Relaxed structures: AgLi2AsTe4

In AgLi2AsTe4, a fraction x of the Li atoms was replaced by Mn. Every composition used one cell of 8 atoms with 2 of these sites, and the atoms and the lattice relaxed.

AgLi2AsTe4 (I-42m), relaxed in PBEsol (GPAW):
{"group": "I-42m", "cell": {"a": 6.224, "c": 12.098}, "sites": [["Ag", "2a", 0, 0, 0], ["As", "2b", 0, 0, 0.5], ["Li", "4d", 0, 0.5, 0.25], ["Te", "8i", 0.2389, 0.2389, 0.6266]]}

AgMn2AsTe4 (I-42m), spin-polarized, not the ground state, relaxed in r2SCAN (VASP):
{"group": "I-42m", "cell": {"a": 6.449, "c": 12.554}, "sites": [["Ag", "2a", 0, 0, 0], ["As", "2b", 0, 0, 0.5], ["Mn", "4d", 0, 0.5, 0.25], ["Te", "8i", 0.2496, 0.2496, 0.1289]]}
